Computed properties of NbMoC (P4/nmm)

This crystal was built from NbCrC (P4/nmm; itself made from NbCrN by substitution) by replacing Cr by Mo.

Method
VASP relaxed the cell in r2SCAN, with PBE PAW potentials (C, Nb_sv, Mo_sv), a 520 eV cutoff, Gaussian smearing of 0.1 eV. A copy was also relaxed with PBEsol (VASP) and the machine-learned potential MACE-MPA-0.

Computing times, on virtual CPUs of a shared Intel Xeon server
Method | k-points | One run
r2SCAN (VASP) | 12×12×5 | 3.3 min on 1 CPU
PBEsol (VASP) | 12×12×5 | 94 s on 1 CPU
LAK (VASP) | 12×12×5 | 4.6 min on 1 CPU
MACE-MPA-0 | n/a | under 1 s on 1 CPU
One run is the wall time to compute the 6-atom cell from scratch, at fixed geometry with those k-points, plus any analysis of its bands, orbitals and charges, which differs between methods.

The formation energy's elemental references include diamond-cubic C. The density of states is a broadened average over interpolated bands, and can be 20% or more from the value at the Fermi level itself.

Structure
The crystal is tetragonal (P4/nmm). Its primitive cell in POSCAR format:
NbMoC
1.0
3.1945 0 0
0 3.1945 0
0 0 7.6565
C Mo Nb
2 2 2
Direct
0 0.5 0.1405
0.5 0 0.8595
0 0.5 0.4137
0.5 0 0.5863
0.5 0 0.1408
0 0.5 0.8592

Properties
Formation energy (eV/atom): r2SCAN gives −0.476, PBEsol gives −0.439, MACE-MPA-0 gives −0.408
Volume per atom (Å³): r2SCAN gives 13.02, PBEsol gives 12.74, MACE-MPA-0 gives 13.15
Bulk modulus (GPa): MACE-MPA-0 gives 281
Density of states at E_F (states/eV per atom): r2SCAN gives 0.50, PBEsol gives 0.51

It has no band gap in r2SCAN, and the states at the Fermi level are mainly Mo d and Nb d.

Stability
At 0 K, MACE-MPA-0 finds no imaginary vibration in a supercell of 24 atoms.